Relaxed structures: Cs3NaMoWO8

In Cs3NaMoWO8, every Na atom was replaced by Li, K or Ag. Each began in the structure of Cs3NaMoWO8, and the atoms and the lattice relaxed within its symmetry.

Cs3NaMoWO8 (P3m1), relaxed in AM05 (SIESTA):
{"group": "P3m1", "cell": {"a": 6.319, "c": 8.223}, "sites": [["Cs", "1a", 0, 0, 0.0008], ["Cs", "1b", "1/3", "2/3", 0.3336], ["Cs", "1c", "2/3", "1/3", 0.6644], ["Mo", "1c", "2/3", "1/3", 0.2291], ["Na", "1a", 0, 0, 0.5012], ["O", "1b", "1/3", "2/3", 0.9864], ["O", "1c", "2/3", "1/3", 0.0149], ["O", "3d", 0.1797, 0.3593, 0.6939], ["O", "3d", 0.3611, 0.1805, 0.3057], ["W", "1b", "1/3", "2/3", 0.7707]]}

Cs3LiMoWO8 (P3m1), relaxed in PBEsol (our DFT code):
{"group": "P3m1", "cell": {"a": 6.232, "c": 8.403}, "sites": [["Cs", "1a", 0, 0, 0.0227], ["Cs", "1b", "1/3", "2/3", 0.3307], ["Cs", "1c", "2/3", "1/3", 0.6329], ["Li", "1a", 0, 0, 0.6422], ["Mo", "1c", "2/3", "1/3", 0.2], ["O", "1b", "1/3", "2/3", 0.9805], ["O", "1c", "2/3", "1/3", 0.989], ["O", "3d", 0.1767, 0.3534, 0.6986], ["O", "3d", 0.3619, 0.1809, 0.2781], ["W", "1b", "1/3", "2/3", 0.772]]}

Cs3LiMoWO8 (P3m1), relaxed in r2SCAN (our DFT code):
{"group": "P3m1", "cell": {"a": 6.263, "c": 8.505}, "sites": [["Cs", "1a", 0, 0, 0.0209], ["Cs", "1b", "1/3", "2/3", 0.3321], ["Cs", "1c", "2/3", "1/3", 0.6291], ["Li", "1a", 0, 0, 0.6473], ["Mo", "1c", "2/3", "1/3", 0.1988], ["O", "1b", "1/3", "2/3", 0.9784], ["O", "1c", "2/3", "1/3", 0.9903], ["O", "3d", 0.1777, 0.3553, 0.7002], ["O", "3d", 0.364, 0.182, 0.2764], ["W", "1b", "1/3", "2/3", 0.773]]}

Cs3LiMoWO8 (P3m1), relaxed in AM05 (SIESTA):
{"group": "P3m1", "cell": {"a": 6.24, "c": 8.305}, "sites": [["Cs", "1a", 0, 0, 0.0194], ["Cs", "1b", "1/3", "2/3", 0.3309], ["Cs", "1c", "2/3", "1/3", 0.6436], ["Li", "1a", 0, 0, 0.6035], ["Mo", "1c", "2/3", "1/3", 0.2121], ["O", "1b", "1/3", "2/3", 0.9783], ["O", "1c", "2/3", "1/3", 0.9984], ["O", "3d", 0.1766, 0.3532, 0.6917], ["O", "3d", 0.3599, 0.18, 0.2907], ["W", "1b", "1/3", "2/3", 0.7665]]}

Cs3KMoWO8 (P3m1), relaxed in PBEsol (our DFT code):
{"group": "P3m1", "cell": {"a": 6.46, "c": 8.325}, "sites": [["Cs", "1a", 0, 0, 0.001], ["Cs", "1b", "1/3", "2/3", 0.3337], ["Cs", "1c", "2/3", "1/3", 0.6649], ["K", "1a", 0, 0, 0.4999], ["Mo", "1c", "2/3", "1/3", 0.2166], ["O", "1b", "1/3", "2/3", 0.9961], ["O", "1c", "2/3", "1/3", 0.0056], ["O", "3d", 0.1836, 0.3672, 0.7078], ["O", "3d", 0.3693, 0.1846, 0.2918], ["W", "1b", "1/3", "2/3", 0.7834]]}

Cs3KMoWO8 (P3m1), relaxed in r2SCAN (our DFT code):
{"group": "P3m1", "cell": {"a": 6.499, "c": 8.387}, "sites": [["Cs", "1a", 0, 0, 0.0008], ["Cs", "1b", "1/3", "2/3", 0.3349], ["Cs", "1c", "2/3", "1/3", 0.6634], ["K", "1a", 0, 0, 0.5], ["Mo", "1c", "2/3", "1/3", 0.2172], ["O", "1b", "1/3", "2/3", 0.9937], ["O", "1c", "2/3", "1/3", 0.0079], ["O", "3d", 0.1849, 0.3698, 0.7075], ["O", "3d", 0.3715, 0.1857, 0.2923], ["W", "1b", "1/3", "2/3", 0.7829]]}

Cs3KMoWO8 (P3m1), relaxed in AM05 (SIESTA):
{"group": "P3m1", "cell": {"a": 6.458, "c": 8.375}, "sites": [["Cs", "1a", 0, 0, 0.0005], ["Cs", "1b", "1/3", "2/3", 0.3331], ["Cs", "1c", "2/3", "1/3", 0.6658], ["K", "1a", 0, 0, 0.4999], ["Mo", "1c", "2/3", "1/3", 0.2156], ["O", "1b", "1/3", "2/3", 0.9963], ["O", "1c", "2/3", "1/3", 0.0052], ["O", "3d", 0.1831, 0.3663, 0.7089], ["O", "3d", 0.368, 0.184, 0.2909], ["W", "1b", "1/3", "2/3", 0.7844]]}

Cs3AgMoWO8 (P3m1), unstable to distortion according to a learned potential, relaxed in PBEsol (our DFT code):
{"group": "P3m1", "cell": {"a": 6.267, "c": 8.176}, "sites": [["Ag", "1a", 0, 0, 0.4978], ["Cs", "1a", 0, 0, 0.0009], ["Cs", "1b", "1/3", "2/3", 0.3369], ["Cs", "1c", "2/3", "1/3", 0.6613], ["Mo", "1c", "2/3", "1/3", 0.2296], ["O", "1b", "1/3", "2/3", 0.9871], ["O", "1c", "2/3", "1/3", 0.0151], ["O", "3d", 0.1786, 0.3572, 0.6943], ["O", "3d", 0.3592, 0.1796, 0.3059], ["W", "1b", "1/3", "2/3", 0.7707]]}

Cs3AgMoWO8 (P3m1), unstable to distortion according to a learned potential, relaxed in r2SCAN (our DFT code):
{"group": "P3m1", "cell": {"a": 6.328, "c": 8.26}, "sites": [["Ag", "1a", 0, 0, 0.4985], ["Cs", "1a", 0, 0, 0.0008], ["Cs", "1b", "1/3", "2/3", 0.336], ["Cs", "1c", "2/3", "1/3", 0.6619], ["Mo", "1c", "2/3", "1/3", 0.2295], ["O", "1b", "1/3", "2/3", 0.9846], ["O", "1c", "2/3", "1/3", 0.0174], ["O", "3d", 0.1805, 0.3609, 0.6949], ["O", "3d", 0.3626, 0.1813, 0.3053], ["W", "1b", "1/3", "2/3", 0.7707]]}

Cs3AgMoWO8 (P3m1), unstable to distortion according to a learned potential, relaxed in AM05 (SIESTA):
{"group": "P3m1", "cell": {"a": 6.273, "c": 8.219}, "sites": [["Ag", "1a", 0, 0, 0.4983], ["Cs", "1a", 0, 0, 0.0005], ["Cs", "1b", "1/3", "2/3", 0.3389], ["Cs", "1c", "2/3", "1/3", 0.6594], ["Mo", "1c", "2/3", "1/3", 0.227], ["O", "1b", "1/3", "2/3", 0.989], ["O", "1c", "2/3", "1/3", 0.0129], ["O", "3d", 0.1784, 0.3568, 0.6965], ["O", "3d", 0.3584, 0.1792, 0.3037], ["W", "1b", "1/3", "2/3", 0.7733]]}

Cs3AgMoWO8 (P3m1), held on the lattice of Cs3NaMoWO8, relaxed in HSE06 (our DFT code):
{"group": "P3m1", "cell": {"a": 6.423, "c": 8.297}, "sites": [["Ag", "1a", 0, 0, 0.4996], ["Cs", "1a", 0, 0, 0.0013], ["Cs", "1b", "1/3", "2/3", 0.3299], ["Cs", "1c", "2/3", "1/3", 0.6679], ["Mo", "1c", "2/3", "1/3", 0.231], ["O", "1b", "1/3", "2/3", 0.9808], ["O", "1c", "2/3", "1/3", 0.0215], ["O", "3d", 0.1832, 0.3663, 0.6946], ["O", "3d", 0.3689, 0.1845, 0.305], ["W", "1b", "1/3", "2/3", 0.769]]}

Cs3AgMoWO8 (P3m1), held on the lattice of Cs3NaMoWO8, relaxed in PBEsol (our DFT code):
{"group": "P3m1", "cell": {"a": 6.311, "c": 8.177}, "sites": [["Ag", "1a", 0, 0, 0.4977], ["Cs", "1a", 0, 0, 0.0009], ["Cs", "1b", "1/3", "2/3", 0.3349], ["Cs", "1c", "2/3", "1/3", 0.6633], ["Mo", "1c", "2/3", "1/3", 0.2312], ["O", "1b", "1/3", "2/3", 0.9854], ["O", "1c", "2/3", "1/3", 0.0168], ["O", "3d", 0.1795, 0.3589, 0.6931], ["O", "3d", 0.3609, 0.1804, 0.3071], ["W", "1b", "1/3", "2/3", 0.7691]]}

Cs3AgMoWO8 (P3m1), held on the lattice of Cs3NaMoWO8, relaxed in r2SCAN (our DFT code):
{"group": "P3m1", "cell": {"a": 6.349, "c": 8.245}, "sites": [["Ag", "1a", 0, 0, 0.4985], ["Cs", "1a", 0, 0, 0.0008], ["Cs", "1b", "1/3", "2/3", 0.3354], ["Cs", "1c", "2/3", "1/3", 0.6626], ["Mo", "1c", "2/3", "1/3", 0.2301], ["O", "1b", "1/3", "2/3", 0.9843], ["O", "1c", "2/3", "1/3", 0.0176], ["O", "3d", 0.1809, 0.3618, 0.6944], ["O", "3d", 0.3634, 0.1817, 0.3058], ["W", "1b", "1/3", "2/3", 0.7701]]}

Cs3AgMoWO8 (P3m1), held on the lattice of Cs3NaMoWO8, relaxed in AM05 (SIESTA):
{"group": "P3m1", "cell": {"a": 6.318, "c": 8.222}, "sites": [["Ag", "1a", 0, 0, 0.4981], ["Cs", "1a", 0, 0, 0.0004], ["Cs", "1b", "1/3", "2/3", 0.3372], ["Cs", "1c", "2/3", "1/3", 0.6612], ["Mo", "1c", "2/3", "1/3", 0.2284], ["O", "1b", "1/3", "2/3", 0.9875], ["O", "1c", "2/3", "1/3", 0.0144], ["O", "3d", 0.1793, 0.3586, 0.6955], ["O", "3d", 0.3602, 0.1801, 0.3048], ["W", "1b", "1/3", "2/3", 0.7719]]}
